Trigonal Ge2VBiS5 from first principles

Ge2VBiS5 was derived from Ge2VSbTe5 (P3m1; itself made from Ge2Sb2Te5 by substitution) by replacing Te by S, then replacing Sb by Bi.

The DFT code relaxed the cell in rVV10, with the DFT code's soft PAW datasets, plane waves to 420 eV, Gaussian smearing of 0.1 eV. That geometry also served for the hybrid HSEsol.

Computing times, on virtual CPUs of a shared Intel Xeon (Granite Rapids) server
Method | k-points | One run
rVV10 | 10×10×2 | 2.2 min on 2 CPUs
r2SCAN | 10×10×2 | 4.4 min on 1 CPU
HSEsol | 6×6×1 | 3.2 min on 4 CPUs
One run is the wall time to compute the 9-atom cell from scratch, at fixed geometry with those k-points, plus any analysis of its bands, orbitals and charges, which differs between methods.

The HSEsol k-mesh misses a band edge, which was reached by a step of 0.10 eV along the rVV10 bands. Spin-orbit coupling is left out of the properties listed below, though the crystal holds Bi. The formation energy's elemental references include the S8 molecule. Bulk Ge2VBiS5 was computed with parallel spins. At its relaxed geometry under rVV10, the lower of two antiparallel starts ends within 15 meV per magnetic atom, so the true order is left open. The geometry comes from the rVV10 functional, which tends to make lattice constants too large, by up to about 3%.

Property | Method and value
Band gap (eV) | rVV10 gives 0.00, HSEsol gives 0.98
Formation energy (eV/atom) | rVV10 gives −0.513
Spin moment per atom (μB) | rVV10 gives 0.22, HSEsol gives 0.22
Volume per atom (Å³) | rVV10 gives 21.74

It has no band gap in rVV10.

The crystal is trigonal (P3m1). Its primitive cell in extended XYZ format, in Å:
9
Lattice="3.8467 0 0 -1.9234 3.3314 0 0 0 15.2698" pbc="T T T"
V 0 0 10.34
Ge 0 2.221 13.527
Ge 1.923 1.11 1.47
Bi 0 0 5.06
S 0 0 15.07
S 1.923 1.11 11.862
S 0 2.221 2.999
S 0 2.221 9.4
S 1.923 1.11 6.62

V has 6 S at 2.41 to 2.69 Å; Ge has 6 S at 2.70 to 2.78 Å; Bi has 6 S at 2.71 to 3.03 Å.